Computed properties of MgLaAu4Zn2 (R-3m)

The starting structure is a calculated one from the Alexandria database (agm004802180).

Method
r2SCAN: meta-GGA DFT (our DFT code), gave the structure
PBEsol: plane-wave DFT (our DFT code), relaxed for itself
PET-MAD-S 1.6: machine-learned potential, relaxed for itself

Computing times, on virtual CPUs of a shared AMD EPYC server
Method | k-points | One run
r2SCAN (our DFT code) | 10×10×10 | 2.3 min on 1 CPU
r2SCAN (VASP) | 10×10×10 | not given
PBEsol (our DFT code) | 10×10×10 | 85 s on 1 CPU
r2SCAN+SOC (our DFT code) | 10×10×10 | 1.8 min on 4 CPUs
OFR2 (VASP) | 10×10×10 | not given
r2SCAN-L (VASP) | 10×10×10 | not given
HSE06 (our DFT code) | 10×10×10 | 93 s on 16 CPUs
PET-MAD-S 1.6 | n/a | under 1 s on 1 CPU
One run is the wall time to compute the 8-atom cell from scratch, at fixed geometry with those k-points, plus any analysis of its bands, orbitals and charges, which differs between methods.

The density of states is a broadened average over interpolated bands, and can be 20% or more from the value at the Fermi level itself.

Structure
{"space_group": "R-3m (No. 166, hexagonal axes)", "abc_angstrom": [4.481, 4.481, 26.964], "angles": [90, 90, 120], "sites": [["Mg", "3b", 0, 0, 0.5], ["Zn", "6c", 0, 0, 0.2376], ["La", "3a", 0, 0, 0], ["Au", "6c", 0, 0, 0.1284], ["Au", "6c", 0, 0, 0.3994]]}

Properties
Property | r2SCAN | PBEsol | PET-MAD-S 1.6
Formation energy (eV/atom) | −0.557 | −0.510 | −0.570
Volume per atom (Å³) | 19.54 | 19.02 | 19.49
Bulk modulus (GPa) | n/a | 95 | 83
Density of states at E_F (states/eV per atom) | 0.40 | 0.43 | n/a
Shear modulus (GPa) | n/a | 29 | 23
Debye temperature from elasticity (K) | n/a | 196 | 177
Highest phonon at Γ (cm⁻¹) | n/a | 291 | 264

It has no band gap in r2SCAN. It has none in HSE06 either.

Stability
At 0 K, PBEsol finds no imaginary vibration at the zone centre.